Computed properties of BaSrPt2Al12 (I4/mmm)

This crystal was modelled from BaPtAl6 (P4/mmm) by replacing 50% of the Ba by Sr in an ordered pattern.

VASP relaxed the cell in r2SCAN, with PBE PAW potentials (Al, Sr_sv, Ba_sv_GW, Pt), a 520 eV cutoff, Gaussian smearing of 0.1 eV. A copy was also relaxed with PBEsol (GPAW) and the machine-learned potential PET-MAD-S 1.6.

Computing times, on virtual CPUs of a shared AMD EPYC server
Method | k-points | One run
r2SCAN (VASP) | 5×5×5 | not given
r2SCAN (GPAW) | 5×5×5 | 12 min on 8 CPUs
PBEsol (GPAW) | 5×5×5 | 2.6 min on 6 CPUs
OFR2 (VASP) | 5×5×5 | not given
SCAN (VASP) | 5×5×5 | not given
PET-MAD-S 1.6 | n/a | under 1 s on 1 CPU
One run is the wall time to compute the 16-atom cell from scratch, at fixed geometry with those k-points, plus any analysis of its bands, orbitals and charges, which differs between methods.

The density of states is a broadened average over interpolated bands, and can be 20% or more from the value at the Fermi level itself. The k-mesh alone can make changes of about 3% in the density of states, so its trend here is hardly resolved.

The crystal is tetragonal (I4/mmm). Its primitive cell in POSCAR format:
BaSrPt2Al12
1.0
-4.3638 4.3638 0
-4.3638 -4.3638 0
4.3638 0 8.5162
Al Sr Ba Pt
12 1 1 2
Direct
0.0771 0.5771 0.1542
0.5771 0.0771 0.1542
0.4229 0.9229 0.8458
0.9229 0.4229 0.8458
0.4189 0.9195 0.3384
0.9195 0.4189 0.3384
0.5811 0.0805 0.6616
0.0805 0.5811 0.6616
0.9195 0.9195 0.3384
0.4189 0.4189 0.3384
0.0805 0.0805 0.6616
0.5811 0.5811 0.6616
0 0 0
0.5 0.5 0
0.2502 0.2502 0.5003
0.7498 0.7498 0.4997

At 0 K, PET-MAD-S 1.6 finds no imaginary vibration in a supercell of 64 atoms.

Formation energy (eV/atom): r2SCAN gives −0.548, PBEsol gives −0.477, PET-MAD-S 1.6 gives −0.529
Volume per atom (Å³): r2SCAN gives 20.27, PBEsol gives 20.08, PET-MAD-S 1.6 gives 20.32
Bulk modulus (GPa): PET-MAD-S 1.6 gives 77
Density of states within 0.4 eV of E_F (states/eV per atom): r2SCAN gives 0.26, PBEsol gives 0.28

It has no band gap in r2SCAN.